Relaxed structures: Ca2CuFeO3S

The outermost plane of Fe on both faces of a (100) film of Ca2CuFeO3S was replaced by Al, Mn or Co. The film has 32 atoms in its cell. They relaxed, at the in-plane lattice that an earlier step gave it.

A (100) film of Ca2CuFeO3S, about 8 Å thick, spin-polarized, relaxed in PBEsol:
32
Lattice="3.746 0 0 0 14.7786 0 0 0 18.6189" pbc="T T F"
O 1.873 4.498 6.135
S 0 0.889 6.209
Fe 0 4.897 6.308
O 1.873 10.626 6.668
Ca 0 12.005 6.836
Cu 1.873 14.706 6.809
O 0 6.648 6.872
Ca 0 8.814 7.066
Ca 1.873 2.804 7.75
O 0 4.084 8.086
Ca 1.873 6.205 8.279
Cu 0 0.06 8.433
O 1.873 8.467 8.528
S 1.873 13.199 8.538
Fe 1.873 10.487 8.638
O 0 10.556 8.651
O 1.873 4.223 9.967
Fe 0 4.291 9.981
S 0 1.579 10.081
O 0 6.312 10.091
Cu 1.873 14.718 10.186
Ca 0 8.573 10.339
O 1.873 10.694 10.533
Ca 0 11.974 10.869
Ca 1.873 5.964 11.553
O 1.873 8.131 11.747
Cu 0 0.072 11.81
Ca 1.873 2.774 11.783
O 0 4.153 11.951
Fe 1.873 9.882 12.311
S 1.873 13.889 12.41
O 0 10.281 12.484

A (100) film of Ca2CuFeO3S, about 8 Å thick, with Al for the outermost Fe, spin-polarized, relaxed in PBEsol:
32
Lattice="3.746 0 0 0 14.7786 0 0 0 19.3515" pbc="T T F"
S 0 0.888 6.584
O 1.873 4.567 6.562
Al 0 4.921 6.821
O 1.873 10.614 7.033
Ca 0 11.983 7.209
Cu 1.873 14.692 7.176
O 0 6.614 7.255
Ca 0 8.787 7.42
Ca 1.873 2.767 8.165
O 0 4.043 8.396
Ca 1.873 6.23 8.682
Cu 0 0.069 8.804
O 1.873 8.467 8.902
S 1.873 13.185 8.905
O 0 10.527 9.032
Fe 1.873 10.469 9.011
Fe 0 4.309 10.34
O 1.873 4.252 10.32
S 0 1.593 10.447
O 0 6.311 10.449
Cu 1.873 14.709 10.548
Ca 0 8.549 10.669
O 1.873 10.736 10.956
Ca 0 12.012 11.186
Ca 1.873 5.991 11.931
Ca 1.873 2.796 12.143
O 1.873 8.164 12.096
Cu 0 0.086 12.176
O 0 4.164 12.318
Al 1.873 9.858 12.531
O 0 10.212 12.79
S 1.873 13.891 12.768

A (100) film of Ca2CuFeO3S, about 8 Å thick, with Al for the outermost Fe, spin-polarized, relaxed in r2SCAN (doubtful):
32
Lattice="3.746 0 0 0 14.7786 0 0 0 19.3515" pbc="T T F"
O 1.873 4.657 6.449
S 0 0.894 6.538
Al 0 4.996 6.727
O 1.873 10.576 6.962
Cu 1.873 14.694 7.146
O 0 6.675 7.202
Ca 0 12.006 7.157
Ca 0 8.852 7.34
Ca 1.873 2.804 8.038
O 0 4.103 8.278
Ca 1.873 6.248 8.632
Cu 0 0.089 8.787
O 1.873 8.498 8.938
S 1.873 13.186 8.895
Fe 1.873 10.44 9.047
O 0 10.602 9.049
O 1.873 4.177 10.302
Fe 0 4.338 10.305
O 0 6.28 10.413
S 0 1.593 10.456
Cu 1.873 14.69 10.565
Ca 0 8.531 10.719
O 1.873 10.676 11.073
Ca 0 11.974 11.313
Ca 1.873 5.926 12.012
O 1.873 8.103 12.15
Cu 0 0.084 12.206
Ca 1.873 2.773 12.194
O 0 4.203 12.389
Al 1.873 9.783 12.625
S 1.873 13.885 12.814
O 0 10.121 12.903

A (100) film of Ca2CuFeO3S, about 8 Å thick, with Mn for the outermost Fe, spin-polarized, relaxed in PBEsol:
32
Lattice="3.746 0 0 0 14.7786 0 0 0 19.3515" pbc="T T F"
S 0 1.042 6.633
O 1.873 4.58 6.599
Mn 0 4.903 6.686
O 1.873 10.609 6.973
Cu 1.873 0.017 7.163
O 0 6.622 7.205
Ca 0 11.988 7.158
Ca 0 8.797 7.398
Ca 1.873 2.812 8.263
O 0 4.097 8.506
Ca 1.873 6.18 8.675
Cu 0 0.115 8.807
S 1.873 13.219 8.825
O 1.873 8.447 8.857
Fe 1.873 10.474 8.945
O 0 10.544 8.965
O 1.873 4.235 10.387
Fe 0 4.305 10.406
S 0 1.559 10.527
O 0 6.332 10.494
Cu 1.873 14.664 10.545
Ca 0 8.598 10.677
O 1.873 10.681 10.846
Ca 0 11.966 11.088
Ca 1.873 5.981 11.954
O 1.873 8.157 12.146
Ca 1.873 2.791 12.194
Cu 0 14.762 12.188
O 0 4.17 12.378
Mn 1.873 9.875 12.666
S 1.873 13.736 12.719
O 0 10.199 12.752

A (100) film of Ca2CuFeO3S, about 8 Å thick, with Mn for the outermost Fe, spin-polarized, relaxed in r2SCAN:
32
Lattice="3.746 0 0 0 14.7786 0 0 0 19.3515" pbc="T T F"
S 0 0.919 6.525
O 1.873 4.634 6.462
Mn 0 4.988 6.553
O 1.873 10.597 6.969
Cu 1.873 14.72 7.129
O 0 6.731 7.177
Ca 0 12.026 7.153
Ca 0 8.891 7.345
Ca 1.873 2.818 8.055
O 0 4.075 8.357
Ca 1.873 6.235 8.591
Cu 0 0.097 8.776
O 1.873 8.506 8.936
S 1.873 13.214 8.874
O 0 10.613 9.025
Fe 1.873 10.448 9.051
O 1.873 4.166 10.327
Fe 0 4.331 10.3
O 0 6.273 10.415
S 0 1.565 10.478
Cu 1.873 14.682 10.575
Ca 0 8.543 10.761
O 1.873 10.704 10.994
Ca 0 11.96 11.296
Ca 1.873 5.887 12.007
Cu 0 0.058 12.222
Ca 1.873 2.753 12.199
O 1.873 8.048 12.174
O 0 4.182 12.383
Mn 1.873 9.79 12.798
S 1.873 13.859 12.827
O 0 10.144 12.89

A (100) film of Ca2CuFeO3S, about 8 Å thick, with Co for the outermost Fe, spin-polarized, relaxed in PBEsol:
32
Lattice="3.746 0 0 0 14.7786 0 0 0 19.3515" pbc="T T F"
S 0 0.928 6.571
O 1.873 4.552 6.563
Co 0 4.897 6.703
O 1.873 10.65 7.045
Ca 0 12.012 7.188
Cu 1.873 14.741 7.16
O 0 6.666 7.252
Ca 0 8.802 7.43
Ca 1.873 2.837 8.117
O 0 4.087 8.505
Ca 1.873 6.217 8.612
Cu 0 0.072 8.789
O 1.873 8.486 8.862
S 1.873 13.231 8.874
Fe 1.873 10.502 9
O 0 10.591 9.003
O 1.873 4.188 10.348
Fe 0 4.277 10.351
S 0 1.547 10.477
O 0 6.293 10.49
Cu 1.873 14.707 10.562
Ca 0 8.562 10.74
O 1.873 10.692 10.846
Ca 0 11.941 11.235
Ca 1.873 5.976 11.921
O 1.873 8.112 12.099
Cu 0 0.037 12.191
Ca 1.873 2.766 12.164
O 0 4.129 12.306
Co 1.873 9.881 12.648
O 0 10.227 12.789
S 1.873 13.85 12.781
